Crystal record: CuSb2 (Pnnm)

This crystal was derived from PdSb2 (Pnnm) by replacing Pd by Cu.

How was it computed?
Our DFT code relaxed the cell in r2SCAN, with our DFT code's soft PAW datasets, plane waves to 500 eV, Gaussian smearing of 0.1 eV. A copy was also relaxed with PBEsol (our DFT code), the machine-learned potential PET-OMAD-S and revTPSS (VASP).

Computing times, on virtual CPUs of a shared AMD EPYC server
Method | k-points | One run
r2SCAN (our DFT code) | 7×6×9 | 62 s on 1 CPU
r2SCAN (VASP) | 7×6×9 | not given
PBEsol (our DFT code) | 7×6×9 | 40 s on 1 CPU
revTPSS (VASP) | 7×6×9 | not given
SCAN+rVV10 (VASP) | 7×6×9 | not given
HSE06 (our DFT code) | 7×6×9 | 59 s on 8 CPUs
PET-OMAD-S | n/a | under 1 s on 1 CPU
One run is the wall time to compute the 6-atom cell from scratch, at fixed geometry with those k-points, plus any analysis of its bands, orbitals and charges, which differs between methods.

The density of states is a broadened average over interpolated bands, and can be 20% or more from the value at the Fermi level itself.

Where are the atoms?
Orthorhombic, Pnnm (No. 58), with a = 5.215 Å, b = 6.535 Å, c = 4.071 Å
Cu 2a (0, 0, 0)
Sb 4g (0.220, 0.363, 0)

What does the calculation predict?
Property | Method and value
Formation energy (eV/atom) | r2SCAN gives 0.090, PBEsol gives 0.054, PET-OMAD-S gives 0.058, revTPSS gives 0.067
Volume per atom (Å³) | r2SCAN gives 23.12, PBEsol gives 22.46, PET-OMAD-S gives 22.39, revTPSS gives 22.44
Bulk modulus (GPa) | PBEsol gives 79, PET-OMAD-S gives 78
Density of states at E_F (states/eV per atom) | r2SCAN gives 0.46, PBEsol gives 0.46, revTPSS gives 0.46
Highest phonon at Γ (cm⁻¹) | r2SCAN gives 191, PBEsol gives 201, PET-OMAD-S gives 206

It has no band gap in r2SCAN. It has none in HSE06 either.

What is known of its stability?
At 0 K, r2SCAN finds no imaginary vibration at the zone centre. In r2SCAN it is unstable against its elements.